NbW3Co3NiGe4 (Pm)

NbW3Co3NiGe4 was built from NbNiGe (Pnma) by replacing 75% of the Nb by W in an ordered pattern, then replacing 75% of the Ni by Co in an ordered pattern.

Structure relaxed by r2SCAN in our DFT code. Relaxed separately: the hybrid HSE06 (our DFT code), PBEsol (our DFT code) and the machine-learned potential SevenNet-0.

Computing times, on virtual CPUs of a shared AMD EPYC server
Method | k-points | One run
r2SCAN (our DFT code) | 5×9×5 | 3.8 min on 1 CPU
r2SCAN (VASP) | 5×9×5 | not given
PBEsol (our DFT code) | 5×9×5 | 2.5 min on 1 CPU
r2SCAN+rVV10 (our DFT code) | 5×9×5 | 2.4 min on 1 CPU
HSE06 (our DFT code) | 5×9×5 | 4.3 min on 8 CPUs
SevenNet-0 | n/a | under 1 s on 1 CPU
One run is the wall time to compute the 12-atom cell from scratch, at fixed geometry with those k-points, plus any analysis of its bands, orbitals and charges, which differs between methods.

The properties listed below are for a state with no moment on Co or Ni. HSE06 tends to make a metal's bands too wide and its moments too large, so a GGA is often nearer to measurement. The density of states is a broadened average over interpolated bands, and can be 20% or more from the value at the Fermi level itself.

The crystal is monoclinic (Pm). Its primitive cell in extended XYZ format, in Å:
12
Lattice="6.1982 0 -0.0018 0 3.645 0 -0.1097 0 7.1216" pbc="T T T"
Co 4.05 0.911 0.446
Co 5.177 2.734 4.006
Co 0.89 0.911 3.121
Ni 2.061 2.734 6.647
Ge 4.792 0.911 2.651
Ge 1.26 2.734 4.475
Ge 4.358 2.734 6.202
Ge 1.764 0.911 0.901
W 3.202 0.911 4.675
W 2.889 2.734 2.461
W 0.035 0.911 5.932
Nb 6.053 2.734 1.202

Property | Method and value
Formation energy (eV/atom) | r2SCAN gives −0.062, HSE06 gives 0.006, PBEsol gives −0.203, SevenNet-0 gives −0.200
Volume per atom (Å³) | r2SCAN gives 13.41, HSE06 gives 13.30, PBEsol gives 13.26, SevenNet-0 gives 13.87
Bulk modulus (GPa) | SevenNet-0 gives 209
Density of states within 0.4 eV of E_F (states/eV per atom) | r2SCAN gives 0.63, HSE06 gives 0.36, PBEsol gives 0.69

It has no band gap in r2SCAN, and the states at the Fermi level are mainly Co d and W d. It has none in HSE06 either.

At 0 K, SevenNet-0 finds no imaginary vibration in a supercell of 48 atoms. Its r2SCAN energy of mixing from NbW3Ni4Ge4 and NbW3Co4Ge4 in the Pm structure is +6 meV/atom.